Tetragonal Cs2Pb2Br5Cl from first principles

Cs2Pb2Br5Cl was modelled from CsPbBr3 (Pm-3m) by replacing 16.7% of the Br by Cl in an ordered pattern.

Method
Structure relaxed by PBEsol in the program VASP. Also run on that structure: the hybrid HSE06@PBE (GPAW). Relaxed separately: the machine-learned potential PET-MAD-S 1.6+D3(BJ).

Computing times, on virtual CPUs of a shared server
Method | k-points | One run
PBEsol (VASP) | 4×4×4 | not given
HSE06@PBE (GPAW) | 2×2×2 | 80 s on 4 CPUs
PET-MAD-S 1.6+D3(BJ) | n/a | under 1 s on 1 CPU
One run is the wall time to compute the 10-atom cell from scratch, at fixed geometry with those k-points, plus any analysis of its bands, orbitals and charges, which differs between methods.

A machine-learned potential finds that this structure, once disturbed, distorts and gains at least 15 meV per atom. Spin-orbit coupling is left out of the properties listed below, though the crystal holds Pb. The formation energy's elemental references include the Br2 molecule.

Structure
Tetragonal, I4/mmm (No. 139), with a = 8.309 Å, c = 11.468 Å
Cl 2a (0, 0, 0)
Br 2b (0, 0, 1/2), 8f (1/4, 1/4, 1/4)
Cs 4c (0, 1/2, 0)
Pb 4e (0, 0, 0.2443)

Pb has 5 Br at 2.93 to 2.94 and 1 Cl at 2.80 Å.

Properties
Property | Method and value
Band gap (eV) | PBEsol gives 1.45, HSE06@PBE gives 2.05
Formation energy (eV/atom) | PBEsol gives −1.427, PET-MAD-S 1.6+D3(BJ) gives −1.679
Volume per atom (Å³) | PBEsol gives 39.59, PET-MAD-S 1.6+D3(BJ) gives 40.24
Bulk modulus (GPa) | PET-MAD-S 1.6+D3(BJ) gives 22
Harmonic-mean electron mass (m_e) | PBEsol gives 0.193
Harmonic-mean hole mass (m_e) | PBEsol gives 0.14

In PBEsol the gap is direct in this ordered cell; the valence edge is mainly Br p and Pb s; the conduction edge is mainly Pb p.

Stability
At 0 K, PET-MAD-S 1.6+D3(BJ) finds it unstable, with imaginary vibration at the zone centre (down to 45i cm⁻¹).